Relaxed structures from a DFT study of interstitial W in HfO2 (Pca21)

They can include metastable forms and reference structures, such as a clean host or a free molecule. Learned potentials proposed many of the starting structures, and made any amorphous part.

A periodic cell (Hf32O64W, charge +4, atomic moments summing to 1.9 μB), relaxed in r2SCAN:
97
Lattice="10.4923 0 0 5.2462 -10.0601 0 5.2462 0 -10.1175" pbc="T T T"
Hf 10.67 -8.865 -10.081
Hf 7.976 -1.444 -10.059
Hf 13.462 -1.218 -10.055
Hf 16.623 -8.812 -9.916
W 13.981 -8.72 -9.876
O 15.1 -9.996 -8.955
O 12.524 -9.849 -8.968
O 14.524 -4.862 -8.861
O 15.074 -0.137 -8.909
O 17.805 -9.937 -8.791
O 11.898 -5.167 -8.833
O 17.165 -5.163 -8.839
O 9.301 -4.786 -8.84
O 13.84 -7.311 -8.483
O 8.64 -7.229 -8.458
O 6.123 -2.693 -8.521
O 11.269 -2.761 -8.386
O 11.231 -7.827 -8.257
O 13.905 -2.28 -8.287
O 8.632 -2.195 -8.292
O 16.585 -7.762 -8.157
Hf 10.273 -6.188 -7.596
Hf 15.575 -6.137 -7.565
Hf 7.698 -3.86 -7.565
Hf 12.904 -3.843 -7.541
Hf 5.084 -1.361 -7.418
Hf 10.346 -1.286 -7.426
Hf 12.849 -8.672 -7.193
Hf 18.338 -8.635 -7.241
O 14.231 -9.954 -6.359
O 9.023 -9.995 -6.278
O 6.405 -5.209 -6.297
O 11.644 -5.23 -6.309
O 9.025 -4.878 -6.294
O 14.297 -4.862 -6.32
O 6.377 -0.098 -6.346
O 11.629 -0.098 -6.336
O 9.487 -7.402 -5.985
O 14.723 -7.368 -6.022
O 6.983 -2.771 -5.903
O 12.26 -2.815 -5.85
O 9.662 -2.246 -5.761
O 4.404 -2.271 -5.705
O 6.978 -7.808 -5.588
O 12.153 -7.776 -5.578
Hf 15.771 -8.894 -5.074
Hf 10.51 -8.923 -4.982
Hf 7.993 -6.156 -4.962
Hf 13.245 -6.144 -5.005
Hf 5.369 -3.878 -4.99
Hf 10.596 -3.896 -5.019
Hf 7.951 -1.202 -5.047
Hf 13.193 -1.231 -5.019
O 9.162 -9.889 -3.754
O 14.433 -9.879 -3.82
O 6.614 -5.192 -3.763
O 11.837 -5.247 -3.783
O 9.248 -4.88 -3.771
O 14.469 -4.857 -3.798
O 6.553 -0.223 -3.813
O 11.781 -0.221 -3.838
O 8.568 -7.239 -3.253
O 13.84 -7.228 -3.327
O 11.18 -2.85 -3.3
O 8.537 -2.171 -3.295
O 5.877 -7.904 -3.231
O 11.126 -7.948 -3.199
O 5.923 -2.84 -3.23
O 3.299 -2.186 -3.243
Hf 7.572 -8.937 -2.671
Hf 12.941 -8.92 -2.593
Hf 12.903 -3.872 -2.575
Hf 10.329 -6.252 -2.508
Hf 5.047 -6.21 -2.506
Hf 7.679 -3.795 -2.517
Hf 5.042 -1.166 -2.488
Hf 10.287 -1.162 -2.535
O 8.854 -9.97 -1.284
O 6.463 -5.178 -1.264
O 11.688 -5.238 -1.262
O 3.853 -4.786 -1.29
O 9.103 -4.824 -1.291
O 1.124 -0.135 -1.268
O 14.303 -9.839 -1.246
O 6.482 -0.188 -1.225
O 12.578 -7.719 -0.906
O 7.274 -7.803 -0.755
O 12.36 -2.929 -0.827
O 9.795 -2.232 -0.819
O 4.635 -7.134 -0.706
O 7.192 -2.854 -0.703
O 4.498 -2.164 -0.723
O 9.835 -7.255 -0.636
Hf 13.36 -6.082 -0.02
Hf 7.981 -5.921 -0.041
Hf 10.669 -3.875 -0.035
Hf 5.431 -3.795 -0.01

A periodic cell (Hf32O64W, charge +2), relaxed in r2SCAN:
97
Lattice="10.4923 0 0 5.2462 -10.0601 0 5.2462 0 -10.1175" pbc="T T T"
Hf 16.069 -8.925 -10.087
Hf 10.55 -8.805 -10.063
Hf 10.659 -3.839 -10.079
Hf 15.924 -3.837 -10.107
Hf 13.332 -1.187 -10.093
W 13.313 -8.74 -9.965
Hf 8.105 -1.35 -10.027
O 14.649 -9.948 -8.817
O 19.846 -9.898 -8.795
O 11.912 -5.185 -8.831
O 17.147 -5.193 -8.835
O 9.285 -4.856 -8.848
O 14.535 -4.843 -8.849
O 12.001 -0.167 -8.825
O 6.842 -0.076 -8.813
O 13.827 -7.313 -8.484
O 11.265 -7.824 -8.352
O 8.62 -7.246 -8.368
O 6.029 -2.782 -8.352
O 16.494 -7.857 -8.335
O 11.241 -2.839 -8.299
O 8.654 -2.257 -8.287
O 13.865 -2.196 -8.291
Hf 10.322 -6.198 -7.578
Hf 15.582 -6.208 -7.6
Hf 7.702 -3.887 -7.555
Hf 18.233 -8.872 -7.54
Hf 12.954 -3.838 -7.542
Hf 5.071 -1.2 -7.522
Hf 10.369 -1.214 -7.515
Hf 12.949 -8.881 -7.317
O 14.313 -9.956 -6.261
O 9.053 -9.896 -6.268
O 6.428 -5.235 -6.323
O 11.7 -5.218 -6.31
O 9.072 -4.853 -6.316
O 14.334 -4.866 -6.319
O 6.417 -0.159 -6.276
O 11.697 -0.189 -6.295
O 14.915 -7.308 -5.936
O 7.126 -7.87 -5.799
O 9.745 -7.236 -5.839
O 7.157 -2.863 -5.781
O 12.41 -2.862 -5.765
O 4.53 -2.198 -5.777
O 12.327 -7.836 -5.69
O 9.784 -2.205 -5.748
Hf 15.884 -8.894 -5.078
Hf 8.031 -6.196 -5.066
Hf 10.604 -8.869 -4.994
Hf 13.292 -6.175 -5.026
Hf 5.419 -3.872 -5.039
Hf 10.664 -3.869 -5.03
Hf 8.038 -1.223 -4.981
Hf 13.28 -1.2 -5.019
O 14.544 -9.871 -3.764
O 6.68 -5.197 -3.789
O 11.906 -5.227 -3.774
O 14.554 -4.861 -3.785
O 9.287 -4.839 -3.788
O 6.662 -0.173 -3.776
O 11.89 -0.2 -3.766
O 9.265 -9.882 -3.743
O 5.957 -7.844 -3.387
O 8.622 -7.21 -3.348
O 13.856 -7.213 -3.285
O 6 -2.807 -3.283
O 11.194 -7.89 -3.216
O 11.213 -2.839 -3.244
O 3.364 -2.199 -3.247
O 8.626 -2.147 -3.201
Hf 7.659 -8.828 -2.646
Hf 12.968 -8.881 -2.534
Hf 5.096 -6.215 -2.495
Hf 10.313 -6.207 -2.534
Hf 12.947 -3.865 -2.534
Hf 7.694 -3.822 -2.535
Hf 5.105 -1.179 -2.518
Hf 10.352 -1.152 -2.496
O 6.421 -5.083 -1.28
O 3.806 -4.83 -1.261
O 9.11 -4.793 -1.283
O 6.518 -0.228 -1.255
O 6.593 -10.029 -1.167
O 9.127 -9.891 -1.194
O 14.353 -9.853 -1.24
O 11.663 -5.241 -1.238
O 6.918 -7.522 -1.014
O 12.379 -7.845 -0.769
O 9.569 -7.328 -0.767
O 4.443 -7.181 -0.759
O 1.904 -2.875 -0.761
O 7.215 -2.853 -0.688
O 4.569 -2.204 -0.745
O 9.855 -2.122 -0.698
Hf 13.267 -6.172 -0.002
Hf 7.999 -5.984 -0.042

A periodic cell (Hf32O64W), relaxed in r2SCAN:
97
Lattice="10.4923 0 0 5.2462 -10.0601 0 5.2462 0 -10.1175" pbc="T T T"
Hf 10.736 -8.847 -10.067
Hf 18.547 -6.166 -10.113
Hf 13.229 -6.054 -10.096
Hf 10.655 -3.837 -10.098
Hf 8.065 -1.337 -10.089
Hf 13.352 -1.171 -10.109
Hf 16.214 -8.849 -9.997
W 13.661 -8.651 -9.923
O 9.606 -0.028 -8.965
O 6.972 -0.012 -8.901
O 19.978 -9.931 -8.843
O 11.867 -5.204 -8.811
O 17.133 -5.193 -8.838
O 9.268 -4.814 -8.842
O 14.524 -4.785 -8.837
O 12.161 -0.116 -8.797
O 6.021 -2.769 -8.393
O 8.577 -7.176 -8.317
O 13.842 -7.182 -8.311
O 11.246 -2.831 -8.33
O 8.625 -2.237 -8.289
O 13.852 -2.189 -8.28
O 11.137 -7.851 -8.206
O 16.513 -7.839 -8.234
Hf 10.291 -6.159 -7.557
Hf 15.567 -6.163 -7.575
Hf 7.689 -3.862 -7.57
Hf 12.939 -3.845 -7.557
Hf 18.281 -8.832 -7.501
Hf 5.059 -1.239 -7.512
Hf 10.375 -1.215 -7.532
Hf 12.84 -8.786 -7.383
O 14.295 -9.897 -6.369
O 9.058 -9.904 -6.292
O 6.437 -5.215 -6.296
O 11.69 -5.208 -6.296
O 9.055 -4.83 -6.301
O 14.323 -4.835 -6.307
O 6.394 -0.155 -6.308
O 11.695 -0.176 -6.315
O 9.737 -7.216 -5.8
O 14.974 -7.228 -5.837
O 7.117 -2.828 -5.811
O 12.373 -2.846 -5.792
O 4.505 -2.211 -5.775
O 9.763 -2.184 -5.751
O 7.148 -7.884 -5.747
O 12.344 -7.84 -5.602
Hf 15.873 -8.886 -5.097
Hf 8.018 -1.172 -5.056
Hf 10.603 -8.869 -4.994
Hf 8.03 -6.203 -5.024
Hf 13.304 -6.177 -5.004
Hf 5.413 -3.866 -5.012
Hf 10.646 -3.86 -5.021
Hf 13.258 -1.19 -5.032
O 9.26 -9.904 -3.804
O 14.496 -9.864 -3.826
O 6.676 -5.21 -3.763
O 11.899 -5.226 -3.777
O 9.28 -4.858 -3.782
O 14.554 -4.874 -3.773
O 6.633 -0.2 -3.796
O 11.854 -0.226 -3.81
O 5.899 -7.886 -3.358
O 8.607 -7.248 -3.308
O 5.958 -2.84 -3.261
O 3.332 -2.224 -3.291
O 8.559 -2.164 -3.27
O 11.169 -7.918 -3.191
O 13.834 -7.198 -3.227
O 11.188 -2.861 -3.249
Hf 7.627 -8.896 -2.581
Hf 12.951 -8.896 -2.548
Hf 5.108 -6.245 -2.474
Hf 10.295 -6.229 -2.508
Hf 12.941 -3.879 -2.535
Hf 7.691 -3.819 -2.506
Hf 5.063 -1.172 -2.521
Hf 10.306 -1.155 -2.538
O 8.919 -10.042 -1.36
O 14.306 -9.858 -1.271
O 11.676 -5.244 -1.253
O 6.412 -5.098 -1.263
O 3.81 -4.853 -1.264
O 9.091 -4.822 -1.279
O 1.113 -0.159 -1.273
O 6.467 -0.211 -1.253
O 7.044 -7.585 -1.065
O 12.501 -7.816 -0.792
O 12.38 -2.905 -0.774
O 4.539 -2.242 -0.78
O 9.793 -2.187 -0.752
O 4.564 -7.171 -0.661
O 9.762 -7.242 -0.708
O 7.188 -2.834 -0.696
Hf 10.654 -3.861 -0.025

A periodic cell (Hf32O64W, charge +6), relaxed in r2SCAN:
97
Lattice="10.4923 0 0 5.2462 -10.0601 0 5.2462 0 -10.1175" pbc="T T T"
Hf 18.535 -6.266 -10.116
Hf 13.357 -6.216 -10.077
Hf 10.689 -3.816 -10.083
Hf 13.35 -1.203 -10.072
O 14.559 -4.793 -8.875
O 6.809 -0.148 -8.862
O 20.099 -10.002 -8.826
O 14.619 -9.891 -8.807
O 17.231 -5.29 -8.815
O 11.962 -5.175 -8.818
O 9.326 -4.983 -8.841
O 11.974 -0.156 -8.816
O 16.243 -7.686 -8.538
O 6.084 -2.97 -8.483
O 8.621 -2.342 -8.492
O 11.069 -7.851 -8.329
O 8.425 -7.594 -8.262
O 13.74 -7.139 -8.285
O 11.215 -2.84 -8.343
O 13.978 -2.176 -8.322
Hf 15.505 -6.06 -7.584
Hf 10.522 -5.964 -7.562
Hf 7.737 -3.932 -7.604
Hf 12.97 -3.753 -7.593
Hf 12.961 -8.874 -7.539
Hf 5.28 -1.556 -7.463
Hf 10.098 -1.328 -7.486
W 9.554 -8.787 -7.415
Hf 17.215 -8.844 -7.328
O 18.912 -9.884 -6.476
O 10.984 -9.748 -6.512
O 8.414 -0.241 -6.39
O 6.442 -5.12 -6.273
O 11.748 -5.122 -6.256
O 9.092 -4.987 -6.331
O 14.311 -4.785 -6.287
O 16.151 -9.989 -6.189
O 9.762 -7.417 -6.053
O 6.858 -2.582 -6.136
O 12.257 -2.665 -5.971
O 14.972 -7.274 -5.943
O 9.558 -2.428 -5.828
O 4.408 -2.177 -5.763
O 12.352 -7.802 -5.741
O 7.006 -7.751 -5.635
Hf 8.026 -6.155 -5.001
Hf 13.365 -6.213 -5.044
Hf 5.405 -3.836 -5.011
Hf 10.722 -3.827 -4.983
Hf 7.976 -1.428 -4.837
Hf 13.19 -1.368 -4.787
Hf 10.737 -8.625 -4.611
Hf 15.759 -8.609 -4.61
O 9.376 -9.994 -3.854
O 12 -5.18 -3.756
O 9.356 -4.896 -3.781
O 6.736 -0.053 -3.846
O 11.995 -0.014 -3.808
O 14.577 -10.034 -3.732
O 6.745 -5.166 -3.745
O 14.63 -4.911 -3.743
O 9.01 -7.427 -3.573
O 14.199 -7.441 -3.458
O 6.311 -2.662 -3.506
O 11.549 -2.641 -3.493
O 3.593 -2.334 -3.266
O 8.861 -2.36 -3.224
O 11.546 -7.732 -3.067
O 6.239 -7.742 -3.046
Hf 7.898 -8.882 -2.538
Hf 10.405 -6.154 -2.463
Hf 13.068 -3.908 -2.475
Hf 5.214 -1.205 -2.539
Hf 10.452 -1.233 -2.479
Hf 13.127 -8.939 -2.44
Hf 5.167 -6.155 -2.391
Hf 7.8 -3.881 -2.441
O 9.23 -9.902 -1.299
O 9.178 -4.873 -1.263
O 1.396 -0.219 -1.324
O 6.612 -0.244 -1.299
O 14.492 -9.899 -1.192
O 11.815 -5.265 -1.236
O 6.534 -5.192 -1.204
O 3.887 -4.889 -1.216
O 9.776 -7.269 -0.843
O 1.932 -2.828 -0.845
O 4.61 -2.212 -0.821
O 12.494 -7.955 -0.689
O 7.276 -7.907 -0.691
O 4.571 -7.259 -0.707
O 7.211 -2.841 -0.721
O 9.836 -2.215 -0.75
Hf 5.615 -8.939 -0.15
Hf 10.703 -8.944 -0.081
Hf 10.735 -3.882 -0.056
Hf 2.876 -1.183 -0.022

A periodic cell (Hf32O64W, charge +1, atomic moments summing to 0.9 μB), relaxed in r2SCAN:
97
Lattice="10.4923 0 0 5.2462 -10.0601 0 5.2462 0 -10.1175" pbc="T T T"
Hf 10.662 -8.854 -10.082
Hf 10.662 -3.841 -10.104
Hf 8.082 -1.342 -10.067
Hf 13.348 -1.186 -10.102
Hf 16.216 -8.87 -10.018
W 13.623 -8.653 -9.88
O 6.959 -0.008 -8.894
O 9.595 -0.012 -8.946
O 19.954 -9.931 -8.821
O 11.888 -5.196 -8.83
O 17.142 -5.191 -8.84
O 9.281 -4.825 -8.847
O 14.532 -4.803 -8.848
O 12.148 -0.124 -8.8
O 6.029 -2.768 -8.386
O 11.171 -7.847 -8.261
O 16.507 -7.844 -8.256
O 8.588 -7.195 -8.334
O 13.797 -7.196 -8.33
O 11.246 -2.833 -8.334
O 8.633 -2.24 -8.29
O 13.857 -2.2 -8.284
Hf 10.302 -6.176 -7.57
Hf 15.57 -6.174 -7.581
Hf 7.697 -3.87 -7.569
Hf 12.94 -3.849 -7.557
Hf 18.275 -8.839 -7.5
Hf 5.058 -1.24 -7.508
Hf 10.381 -1.223 -7.525
Hf 12.845 -8.812 -7.336
O 9.053 -9.908 -6.279
O 14.295 -9.91 -6.345
O 6.435 -5.224 -6.309
O 11.691 -5.215 -6.305
O 9.059 -4.839 -6.307
O 14.327 -4.841 -6.317
O 6.389 -0.157 -6.297
O 11.69 -0.176 -6.311
O 14.959 -7.242 -5.856
O 9.73 -7.229 -5.816
O 12.373 -2.852 -5.792
O 7.121 -2.837 -5.805
O 4.504 -2.212 -5.772
O 9.763 -2.191 -5.752
O 7.14 -7.885 -5.744
O 12.326 -7.836 -5.606
Hf 15.868 -8.886 -5.094
Hf 10.592 -8.871 -4.985
Hf 8.029 -6.2 -5.035
Hf 13.296 -6.17 -5.014
Hf 5.414 -3.87 -5.024
Hf 10.644 -3.866 -5.026
Hf 8.021 -1.188 -5.036
Hf 13.257 -1.201 -5.034
O 9.243 -9.893 -3.78
O 14.504 -9.864 -3.807
O 6.665 -5.205 -3.778
O 11.892 -5.228 -3.777
O 9.277 -4.858 -3.785
O 14.54 -4.861 -3.784
O 6.63 -0.196 -3.791
O 11.859 -0.216 -3.813
O 5.915 -7.877 -3.344
O 8.598 -7.235 -3.3
O 11.192 -2.854 -3.252
O 5.959 -2.833 -3.263
O 3.333 -2.208 -3.273
O 8.57 -2.159 -3.255
O 11.165 -7.915 -3.188
O 13.835 -7.199 -3.246
Hf 7.625 -8.892 -2.63
Hf 12.954 -8.892 -2.549
Hf 5.09 -6.226 -2.495
Hf 10.306 -6.222 -2.511
Hf 12.938 -3.871 -2.538
Hf 7.69 -3.818 -2.526
Hf 5.069 -1.172 -2.516
Hf 10.319 -1.153 -2.523
O 8.941 -9.97 -1.314
O 14.31 -9.852 -1.252
O 11.679 -5.238 -1.251
O 6.433 -5.123 -1.271
O 3.82 -4.839 -1.27
O 9.103 -4.803 -1.285
O 6.481 -0.221 -1.254
O 1.141 -0.11 -1.276
O 7.046 -7.629 -0.988
O 12.49 -7.816 -0.794
O 12.391 -2.891 -0.772
O 4.551 -2.223 -0.77
O 9.734 -7.252 -0.695
O 4.549 -7.17 -0.696
O 7.195 -2.85 -0.702
O 9.811 -2.168 -0.738
Hf 13.301 -6.162 0.001
Hf 8.007 -6.011 -0.012
Hf 10.67 -3.848 -0.016

A periodic cell (Hf32O64W, charge +3, atomic moments summing to 2.8 μB), relaxed in r2SCAN:
97
Lattice="10.4923 0 0 5.2462 -10.0601 0 5.2462 0 -10.1175" pbc="T T T"
Hf 10.647 -8.858 -10.097
Hf 13.431 -1.215 -10.061
Hf 8.055 -1.433 -10.031
Hf 16.522 -8.834 -9.907
W 13.914 -8.704 -9.902
O 12.461 -9.875 -9
O 9.816 -0.042 -8.999
O 14.529 -4.824 -8.854
O 15.001 -0.084 -8.89
O 17.719 -9.986 -8.779
O 11.894 -5.172 -8.828
O 17.155 -5.178 -8.837
O 9.293 -4.801 -8.84
O 6.108 -2.709 -8.488
O 8.628 -7.229 -8.445
O 13.816 -7.227 -8.423
O 11.272 -2.776 -8.379
O 11.213 -7.828 -8.271
O 13.892 -2.263 -8.285
O 8.638 -2.224 -8.263
O 16.563 -7.788 -8.147
Hf 10.28 -6.186 -7.589
Hf 15.559 -6.143 -7.567
Hf 7.692 -3.879 -7.556
Hf 12.914 -3.845 -7.542
Hf 10.369 -1.257 -7.46
Hf 5.071 -1.34 -7.438
Hf 12.853 -8.697 -7.265
Hf 18.335 -8.666 -7.274
O 14.253 -9.924 -6.372
O 6.39 -0.116 -6.36
O 9.037 -9.984 -6.28
O 6.412 -5.216 -6.293
O 11.649 -5.228 -6.304
O 9.035 -4.871 -6.291
O 14.299 -4.853 -6.315
O 11.653 -0.117 -6.321
O 9.534 -7.382 -5.968
O 14.811 -7.312 -5.943
O 7.025 -2.793 -5.871
O 12.295 -2.829 -5.83
O 9.698 -2.216 -5.751
O 4.432 -2.26 -5.718
O 7.031 -7.834 -5.601
O 12.207 -7.795 -5.61
Hf 15.796 -8.89 -5.073
Hf 7.975 -1.192 -5.058
Hf 10.538 -8.92 -4.996
Hf 8.003 -6.164 -4.965
Hf 13.255 -6.152 -5.002
Hf 5.384 -3.874 -4.988
Hf 10.609 -3.879 -5.018
Hf 13.207 -1.221 -5.02
O 9.182 -9.881 -3.77
O 14.442 -9.87 -3.818
O 6.629 -5.193 -3.76
O 11.853 -5.235 -3.778
O 9.261 -4.875 -3.772
O 14.487 -4.858 -3.793
O 6.569 -0.217 -3.818
O 11.798 -0.224 -3.831
O 5.874 -7.894 -3.262
O 8.571 -7.229 -3.25
O 13.821 -7.215 -3.294
O 11.181 -2.848 -3.281
O 3.309 -2.195 -3.261
O 8.541 -2.169 -3.295
O 11.133 -7.932 -3.221
O 5.931 -2.84 -3.232
Hf 7.576 -8.931 -2.654
Hf 12.93 -8.912 -2.584
Hf 12.914 -3.864 -2.561
Hf 5.052 -6.211 -2.506
Hf 10.325 -6.243 -2.507
Hf 7.683 -3.8 -2.513
Hf 5.039 -1.162 -2.493
Hf 10.289 -1.155 -2.535
O 8.831 -10.027 -1.322
O 6.454 -5.169 -1.259
O 11.686 -5.229 -1.257
O 3.84 -4.801 -1.285
O 9.1 -4.828 -1.283
O 1.084 -0.089 -1.296
O 14.277 -9.842 -1.243
O 6.465 -0.191 -1.232
O 12.537 -7.746 -0.873
O 7.192 -7.743 -0.807
O 12.378 -2.902 -0.806
O 9.797 -2.216 -0.803
O 9.828 -7.265 -0.658
O 4.596 -7.143 -0.716
O 7.196 -2.854 -0.703
O 4.522 -2.209 -0.75
Hf 13.339 -6.101 -0.024
Hf 7.989 -5.955 -0.018
Hf 10.671 -3.863 -0.03
Hf 5.435 -3.82 -0.004

A periodic cell (Hf32O64W, charge +5, atomic moments summing to 0.9 μB), relaxed in r2SCAN:
97
Lattice="10.4923 0 0 5.2462 -10.0601 0 5.2462 0 -10.1175" pbc="T T T"
Hf 18.545 -6.268 -10.097
Hf 13.35 -6.216 -10.084
Hf 10.691 -3.812 -10.094
Hf 13.344 -1.203 -10.071
O 9.301 -4.888 -8.863
O 14.547 -4.802 -8.875
O 6.792 -0.126 -8.874
O 20.062 -9.969 -8.826
O 14.594 -9.879 -8.823
O 17.209 -5.266 -8.832
O 11.939 -5.183 -8.841
O 11.934 -0.191 -8.816
O 16.277 -7.731 -8.498
O 6.055 -2.945 -8.469
O 8.605 -2.288 -8.459
O 11.103 -7.818 -8.359
O 13.749 -7.151 -8.294
O 11.209 -2.846 -8.331
O 13.948 -2.181 -8.313
O 8.511 -7.39 -8.244
Hf 15.511 -6.094 -7.597
Hf 10.45 -5.952 -7.618
Hf 7.723 -3.899 -7.622
Hf 12.955 -3.785 -7.597
Hf 12.961 -8.877 -7.54
Hf 10.132 -1.275 -7.506
Hf 17.409 -8.854 -7.351
W 9.617 -8.773 -7.405
Hf 5.226 -1.55 -7.428
O 11.031 -9.794 -6.483
O 18.972 -9.996 -6.424
O 8.472 -0.207 -6.382
O 11.722 -5.159 -6.288
O 6.451 -5.137 -6.293
O 9.081 -4.956 -6.337
O 14.307 -4.803 -6.3
O 16.225 -9.953 -6.238
O 6.881 -2.589 -6.115
O 9.785 -7.412 -6.03
O 14.977 -7.25 -5.927
O 12.289 -2.717 -5.928
O 9.608 -2.381 -5.81
O 12.371 -7.826 -5.726
O 4.43 -2.236 -5.737
O 7.022 -7.757 -5.634
Hf 13.354 -6.214 -5.056
Hf 8.038 -6.157 -5.015
Hf 5.415 -3.879 -5.016
Hf 10.719 -3.843 -5.006
Hf 7.997 -1.408 -4.856
Hf 13.228 -1.327 -4.856
Hf 15.769 -8.63 -4.665
Hf 10.745 -8.647 -4.609
O 9.39 -9.987 -3.831
O 6.744 -5.191 -3.759
O 11.993 -5.205 -3.769
O 9.346 -4.892 -3.784
O 14.62 -4.904 -3.75
O 6.746 -0.07 -3.834
O 11.996 -0.056 -3.813
O 14.59 -10.026 -3.736
O 8.995 -7.425 -3.56
O 14.177 -7.437 -3.456
O 6.259 -2.702 -3.477
O 11.466 -2.725 -3.425
O 3.537 -2.294 -3.248
O 8.806 -2.33 -3.207
O 6.215 -7.77 -3.065
O 11.525 -7.749 -3.05
Hf 7.882 -8.903 -2.547
Hf 10.402 -6.15 -2.458
Hf 7.788 -3.886 -2.454
Hf 13.05 -3.901 -2.481
Hf 5.201 -1.211 -2.526
Hf 10.447 -1.239 -2.487
Hf 13.127 -8.94 -2.437
Hf 5.152 -6.168 -2.409
O 9.215 -9.895 -1.292
O 9.165 -4.871 -1.266
O 1.381 -0.223 -1.327
O 6.603 -0.243 -1.291
O 14.482 -9.901 -1.191
O 11.803 -5.257 -1.243
O 6.525 -5.192 -1.224
O 3.885 -4.893 -1.229
O 9.787 -7.252 -0.817
O 1.937 -2.84 -0.817
O 4.602 -2.202 -0.803
O 12.503 -7.958 -0.67
O 7.273 -7.903 -0.716
O 4.574 -7.257 -0.722
O 7.208 -2.842 -0.726
O 9.829 -2.211 -0.742
Hf 5.609 -8.939 -0.154
Hf 10.699 -8.942 -0.064
Hf 10.728 -3.882 -0.048
Hf 2.861 -1.172 -0.013
